Relaxed structures: WSe6ICl6

In WSe6ICl6, one Se atom in 12 (site 3 of 3) was replaced by P or S. All runs used one cell of 28 atoms, in which the atoms and the lattice relaxed.

WSe6ICl6 (P-1), relaxed in HSE06+D3(BJ):
{"group": "P-1", "cell": {"a": 6.58, "b": 7.311, "c": 7.895, "alpha": 91.92, "beta": 98.07, "gamma": 96.25}, "sites": [["Cl", "2i", 0.0814, 0.0125, 0.2952], ["Cl", "2i", 0.1218, 0.7171, 0.9842], ["Cl", "2i", 0.3246, 0.1442, 0.9767], ["I", "1g", 0, 0.5, 0.5], ["Se", "2i", 0.3582, 0.7208, 0.6223], ["Se", "2i", 0.4357, 0.4831, 0.2254], ["Se", "2i", 0.4694, 0.2408, 0.6212], ["W", "1a", 0, 0, 0]]}

P substituting for Se (site 3 of 3) in WSe6ICl6 (P-1), 1 in 12, relaxed in r2SCAN+D3(BJ):
28
Lattice="-5.9749 -7.452 0.0361 5.6656 -0.3927 7.8912 -7.5947 7.2453 0.0799" pbc="T T T"
W -0.031 0.027 0.091
Cl -7.789 1.956 0.07
Cl -8.855 -1.136 0.194
Cl -2.048 -1.069 0.342
Cl -7.037 -5.384 0.417
Se -4.387 3.333 1.845
Se -3.681 -3.976 1.942
Cl -6.583 -0.134 2.272
Cl 0.301 -0.05 2.378
Se -9.734 1.688 2.999
Se -3.575 -2.014 3.086
Se -3.06 1.804 3.082
Se -4.242 5.298 3.054
I -7.782 3.245 3.882
I -6.81 -3.778 4.189
P -3.559 -5.92 4.893
Se -4.481 1.419 4.934
Se -5.653 4.92 4.939
Se -4.973 -2.22 5.041
Cl -1.35 -0.522 5.567
Cl -8.304 -0.469 5.819
Se -3.241 -4.263 6.075
Se -4.325 3.382 6.165
Cl -0.1 -2.593 7.732
Cl 0.943 0.481 7.67
Cl -5.898 0.495 7.796
Cl -0.874 4.847 7.842
W -1.123 -0.516 7.868

P substituting for Se (site 3 of 3) in WSe6ICl6 (P-1), 1 in 12, relaxed in rVV10:
28
Lattice="-6.0082 -7.4275 0.0299 5.673 -0.3655 7.9061 -7.5718 7.1693 0.0778" pbc="T T T"
W -0.034 0.024 0.095
Cl -7.804 1.961 0.088
Cl -8.886 -1.173 0.17
Cl -2.073 -1.094 0.347
Cl -7.085 -5.335 0.445
Se -4.389 3.306 1.807
Se -3.74 -3.95 1.901
Cl -6.589 -0.184 2.29
Cl 0.305 -0.07 2.413
Se -9.722 1.575 2.958
Se -4.202 5.303 3.037
Se -3.566 -1.959 3.07
Se -3.026 1.718 3.06
I -7.761 3.2 3.89
I -6.854 -3.793 4.195
P -3.601 -5.939 4.899
Se -4.486 1.337 4.964
Se -5.648 4.933 4.986
Se -5.001 -2.159 5.081
Cl -1.337 -0.494 5.538
Cl -8.331 -0.477 5.803
Se -3.228 -4.27 6.113
Se -4.288 3.341 6.222
Cl -0.081 -2.617 7.705
Cl 0.978 0.5 7.686
Cl -5.881 0.49 7.801
Cl -0.822 4.775 7.833
W -1.118 -0.512 7.871

P substituting for Se (site 3 of 3) in WSe6ICl6 (P-1), 1 in 12, relaxed in HSE06+D3(BJ):
28
Lattice="-5.8838 -7.3325 0.0011 5.6006 -0.367 7.7853 -7.5151 7.1586 0.1035" pbc="T T T"
W -0.025 0.023 0.089
Cl -8.759 -1.116 0.159
Cl -2.037 -1.057 0.297
Cl -6.926 -5.277 0.377
Se -4.344 3.313 1.819
Se -3.637 -3.886 1.871
Cl -6.534 -0.137 2.257
Cl 0.268 -0.072 2.368
Se -3.492 -1.931 3.022
Se -9.645 1.704 2.96
Se -4.158 5.268 3.034
Se -3.047 1.791 3.05
I -7.713 3.228 3.825
I -6.685 -3.693 4.12
P -3.537 -5.825 4.798
Se -4.472 1.403 4.874
Se -5.572 4.887 4.881
Se -4.865 -2.163 4.965
Cl -1.315 -0.458 5.472
Cl -8.144 -0.392 5.709
Se -3.178 -4.179 5.975
Se -4.271 3.356 6.103
Cl -0.094 -2.535 7.618
Cl 0.949 0.511 7.594
Cl -5.79 0.539 7.728
W -1.106 -0.472 7.759
Cl -0.869 4.792 7.77
Cl -2.091 1.594 7.851

S substituting for Se (site 3 of 3) in WSe6ICl6 (P-1), 1 in 12, relaxed in r2SCAN+D3(BJ):
28
Lattice="-5.8587 -7.428 0.023 5.6004 -0.4129 7.8515 -7.4897 7.2554 0.0496" pbc="T T T"
W -6.678 -0.096 0.04
W -0.008 -0.001 0.001
Cl -6.939 -5.372 0.166
Cl -8.713 -1.21 0.244
Cl -2.055 -1.077 0.228
Cl -7.786 1.941 0.212
Se -3.572 -3.973 1.804
Se -4.407 3.379 1.811
Cl -6.447 -0.117 2.348
Cl 0.239 -0.006 2.305
Se -2.205 -5.501 3.023
Se -3.383 -2.014 3.008
Se -3.009 1.82 2.97
Se -4.188 5.327 3.016
I -0.94 3.404 3.946
I -0.104 -3.883 3.973
S -3.5 -5.796 4.845
Se -4.734 -2.43 4.944
Se -4.371 1.434 4.91
Se -5.538 4.948 4.967
Cl -8.006 -0.564 5.616
Cl -1.329 -0.484 5.588
Se -3.329 -4.016 6.069
Se -4.153 3.372 6.128
Cl 0.018 -2.551 7.743
Cl -5.704 0.483 7.701
Cl 0.949 0.589 7.662
Cl -0.831 4.784 7.746

S substituting for Se (site 3 of 3) in WSe6ICl6 (P-1), 1 in 12, relaxed in rVV10:
28
Lattice="-5.9546 -7.422 -0.0068 5.6623 -0.3574 7.9025 -7.4838 7.1483 0.0322" pbc="T T T"
W -6.723 -0.145 0.016
Cl -7.039 -5.333 0.158
Cl -8.784 -1.277 0.195
Cl -2.087 -1.083 0.203
Cl -7.848 1.92 0.215
Se -3.63 -3.956 1.765
Se -4.421 3.349 1.777
Cl 0.221 -0.033 2.334
Cl -6.509 -0.191 2.354
Se -2.977 1.729 2.937
Se -2.215 -5.538 2.991
Se -3.411 -1.963 2.994
Se -4.161 5.33 3.003
I -0.12 -3.845 3.986
I -0.909 3.374 3.963
S -3.548 -5.838 4.858
Se -4.381 1.336 4.93
Se -4.801 -2.39 4.982
Se 1.933 -2.204 4.976
Cl -8.01 -0.586 5.587
Cl -1.297 -0.453 5.585
Se -3.348 -4.038 6.108
Se -4.122 3.305 6.172
Cl 0.052 -2.572 7.748
Cl -5.699 0.443 7.73
Cl 0.992 0.612 7.709
Cl -0.755 4.698 7.754
W 5.655 -0.36 7.901

S substituting for Se (site 3 of 3) in WSe6ICl6 (P-1), 1 in 12, relaxed in HSE06+D3(BJ):
28
Lattice="-5.7537 -7.2984 0.0005 5.5159 -0.3947 7.7419 -7.4108 7.1728 0.0856" pbc="T T T"
W -6.585 -0.073 0.049
Cl -6.823 -5.258 0.137
Cl -8.615 -1.176 0.227
Cl -2.046 -1.076 0.204
Cl -7.673 1.955 0.219
Se -3.514 -3.895 1.758
Se -4.368 3.351 1.794
Cl -6.375 -0.112 2.35
Cl 0.22 -0.025 2.298
Se -2.171 -5.401 2.986
Se -3.301 -1.939 2.953
Se -2.989 1.813 2.956
Se -4.123 5.296 2.99
I -0.081 -3.798 3.916
I -0.943 3.374 3.905
S -3.468 -5.7 4.767
Se -4.656 -2.356 4.857
Se -4.351 1.423 4.863
Se -5.468 4.916 4.915
Cl -7.892 -0.48 5.523
Cl -1.298 -0.417 5.495
Se -3.28 -3.921 5.989
Se -4.106 3.355 6.077
Cl 0 -2.503 7.649
Cl -5.616 0.543 7.625
Cl 0.954 0.614 7.591
W 5.507 -0.397 7.74
Cl -0.853 4.731 7.673
